Relaxed structures: Nb14MoIn

One point defect at a time was put into Nb14MoIn: Nb vacancy (site 1 of 5); Nb vacancy (site 5 of 5); H interstitial. The perfect cell has 32 atoms. Its lattice was held, and the atoms relaxed.

A neutral Nb vacancy (site 1 of 5) in Nb14MoIn (P4/mmm), 32-atom cell, relaxed in r2SCAN:
{"group": "I4/mmm", "cell": {"a": 9.35, "c": 13.224}, "sites": [["In", "4d", 0, 0.5, 0.25], ["Mo", "4e", 0, 0, 0.2516], ["Nb", "2b", 0, 0, 0.5], ["Nb", "4c", 0, 0.5, 0], ["Nb", "8f", 0.25, 0.25, 0.25], ["Nb", "8h", 0.2474, 0.2474, 0.5], ["Nb", "16n", 0, 0.2351, 0.1209], ["Nb", "16n", 0, 0.2436, 0.3753]]}

A neutral Nb vacancy (site 1 of 5) in Nb14MoIn (P4/mmm), 32-atom cell, relaxed in PBEsol:
{"group": "I4/mmm", "cell": {"a": 9.265, "c": 13.099}, "sites": [["In", "4d", 0, 0.5, 0.25], ["Mo", "4e", 0, 0, 0.2514], ["Nb", "2b", 0, 0, 0.5], ["Nb", "4c", 0, 0.5, 0], ["Nb", "8f", 0.25, 0.25, 0.25], ["Nb", "8h", 0.2483, 0.2483, 0.5], ["Nb", "16n", 0, 0.2357, 0.121], ["Nb", "16n", 0, 0.2438, 0.3757]]}

A neutral Nb vacancy (site 5 of 5) in Nb14MoIn (P4/mmm), 32-atom cell, relaxed in r2SCAN (doubtful: the result may have an error that comes from the set-up or the analysis):
31
Lattice="-6.6114 0 6.612 6.6114 0 6.612 0 6.6114 6.612" pbc="T T T"
Nb -1.614 1.615 4.974
Nb 1.58 1.58 4.994
Nb -3.333 0.058 6.65
Nb -0.034 3.339 6.579
Nb -6.513 0.098 6.695
Nb -3.365 3.247 6.665
Nb 1.618 1.618 8.219
Nb -1.551 1.608 8.257
Nb 5 1.587 8.262
Nb -1.613 4.998 8.253
Nb 1.587 5 8.262
Nb -3.35 0.05 9.871
Nb -6.561 3.261 9.871
In -3.356 3.255 9.884
Nb -0.011 3.316 9.929
In 3.321 3.321 9.898
Nb -3.295 6.601 9.929
Mo -0.011 6.6 9.938
Nb 1.606 1.606 11.492
Nb -1.6 1.567 11.577
Nb -5.045 5.011 11.577
Nb -1.613 4.998 11.601
Nb 1.615 4.998 11.586
Nb 4.997 4.997 11.591
Nb -3.275 3.336 13.207
Nb -0.018 6.593 13.215
Nb 3.339 6.577 13.191
Nb 0.058 3.278 13.262
Nb -1.588 5.024 14.894
Nb 1.608 5.06 14.869
Mo -0.017 6.595 16.547

A neutral Nb vacancy (site 5 of 5) in Nb14MoIn (P4/mmm), 32-atom cell, relaxed in PBEsol (doubtful: the result may have an error that comes from the set-up or the analysis):
31
Lattice="-6.5511 0 6.5496 6.5511 0 6.5496 0 6.5511 6.5496" pbc="T T T"
Nb -1.595 1.598 4.931
Nb 1.571 1.571 4.949
Nb -0.025 3.308 6.522
Nb -3.302 0.047 6.584
Nb -6.461 0.09 6.63
Nb -3.323 3.228 6.593
Nb -1.543 1.592 8.176
Nb 1.605 1.605 8.152
Nb 4.958 1.576 8.181
Nb -1.603 4.948 8.171
Nb 1.576 4.958 8.181
Nb -3.315 0.044 9.784
Nb -6.507 3.236 9.784
In -3.341 3.21 9.77
Nb -0.008 3.285 9.834
In 3.291 3.291 9.813
Nb -3.266 6.543 9.834
Mo -0.008 6.543 9.838
Nb 1.592 1.592 11.409
Nb -1.591 1.566 11.468
Nb -1.604 4.947 11.485
Nb -4.985 4.96 11.468
Nb 1.598 4.956 11.481
Nb 4.954 4.954 11.478
Nb 0.047 3.249 13.133
Nb -3.251 3.301 13.085
Nb -0.015 6.536 13.091
Nb 3.308 6.526 13.072
Nb -1.577 4.974 14.743
Nb 1.592 5.008 14.725
Mo -0.014 6.537 16.394

A neutral H interstitial in Nb14MoIn (P4/mmm), 32-atom cell, relaxed in r2SCAN:
33
Lattice="-6.6114 0 6.612 6.6114 0 6.612 0 6.6114 6.612" pbc="T T T"
Mo -0.021 0.008 3.277
Nb -1.626 1.603 4.942
Nb 1.572 1.597 4.953
Nb -3.328 0.009 6.584
Nb -0.024 0.005 6.585
Nb -0.035 3.306 6.586
Nb 3.229 3.306 6.617
Nb -5.025 1.595 8.233
Nb -1.625 1.6 8.217
Nb 1.564 1.597 8.238
Nb 4.995 1.591 8.24
Nb -1.625 5.012 8.217
Nb 1.564 5.015 8.238
Nb 3.281 0.012 9.89
In -3.332 3.306 9.894
Nb -0.014 3.306 9.883
In 3.28 3.306 9.882
Nb 6.593 3.306 9.9
Nb 3.281 6.599 9.89
Nb -1.618 1.555 11.519
Nb -1.618 5.056 11.519
Nb 1.586 1.606 11.571
Nb -5.039 5.015 11.565
Nb 1.586 5.005 11.571
Nb 4.985 5.008 11.554
H -1.684 3.306 12.349
Nb 0.036 3.306 13.235
Nb 3.289 3.306 13.206
Nb 3.283 6.602 13.196
Nb 6.588 6.607 13.197
Nb 1.586 5.016 14.845
Nb -1.617 5.02 14.852
Mo -0.021 6.603 16.501

A neutral H interstitial in Nb14MoIn (P4/mmm), 32-atom cell, relaxed in PBEsol:
33
Lattice="-6.5511 0 6.5496 6.5511 0 6.5496 0 6.5511 6.5496" pbc="T T T"
Mo -0.02 0.009 3.245
Nb -1.614 1.594 4.895
Nb 1.561 1.585 4.908
Nb -3.298 0.007 6.522
Nb -0.023 0.004 6.522
Nb -0.035 3.276 6.526
Nb 3.195 3.276 6.555
Nb -1.614 1.587 8.142
Nb -1.614 4.964 8.142
Nb -4.973 1.582 8.158
Nb 1.551 1.585 8.159
Nb 4.947 1.582 8.155
Nb 1.551 4.967 8.159
Nb 3.251 0.017 9.795
In -3.298 3.276 9.806
Nb -0.017 3.276 9.793
In 3.249 3.276 9.787
Nb 6.533 3.276 9.806
Nb 3.251 6.534 9.795
Nb -1.607 1.538 11.411
Nb -1.607 5.013 11.411
Nb 4.937 4.957 11.444
Nb 1.573 1.594 11.462
Nb -4.99 4.966 11.457
Nb 1.573 4.957 11.462
H -1.665 3.276 12.235
Nb 0.039 3.276 13.111
Nb 3.26 3.276 13.082
Nb 3.253 6.544 13.071
Nb 6.528 6.547 13.072
Nb -1.604 4.969 14.704
Nb 1.578 4.969 14.708
Mo -0.02 6.542 16.344
